Relaxed structures: GeSi2N4

In GeSi2N4, one Ge atom in 4 was replaced by Al or Bi. All runs used one cell of 28 atoms, in which the atoms and the lattice relaxed.

Al substituting for Ge in GeSi2N4 (Imma), 1 in 4, relaxed in PBEsol (VASP):
{"group": "P2/m", "cell": {"a": 5.547, "b": 5.608, "c": 7.926, "beta": 90.22}, "sites": [["Al", "1c", 0, 0, 0.5], ["Ge", "1b", 0, 0.5, 0], ["Ge", "1e", 0.5, 0.5, 0], ["Ge", "1g", 0.5, 0, 0.5], ["N", "2m", 0.0148, 0, 0.7495], ["N", "2m", 0.4821, 0, 0.749], ["N", "2n", 0.0147, 0.5, 0.7511], ["N", "2n", 0.4826, 0.5, 0.7519], ["N", "4o", 0.2494, 0.2466, 0.5113], ["N", "4o", 0.2501, 0.2545, 0.9883], ["Si", "2m", 0.2481, 0, 0.1236], ["Si", "2n", 0.2528, 0.5, 0.379], ["Si", "4o", 0.246, 0.2489, 0.7481]]}

Bi substituting for Ge in GeSi2N4 (Imma), 1 in 4, relaxed in PBEsol (VASP):
{"group": "P2/m", "cell": {"a": 5.718, "b": 5.681, "c": 8.042, "beta": 90.66}, "sites": [["Bi", "1h", 0.5, 0.5, 0.5], ["Ge", "1a", 0, 0, 0], ["Ge", "1d", 0.5, 0, 0], ["Ge", "1f", 0, 0.5, 0.5], ["N", "2m", 0.0148, 0, 0.7574], ["N", "2m", 0.4845, 0, 0.7509], ["N", "2n", 0.0116, 0.5, 0.7511], ["N", "2n", 0.4725, 0.5, 0.7741], ["N", "4o", 0.2254, 0.238, 0.5177], ["N", "4o", 0.2469, 0.2406, 0.9891], ["Si", "2m", 0.2408, 0, 0.377], ["Si", "2n", 0.2531, 0.5, 0.1146], ["Si", "4o", 0.2419, 0.2466, 0.7568]]}
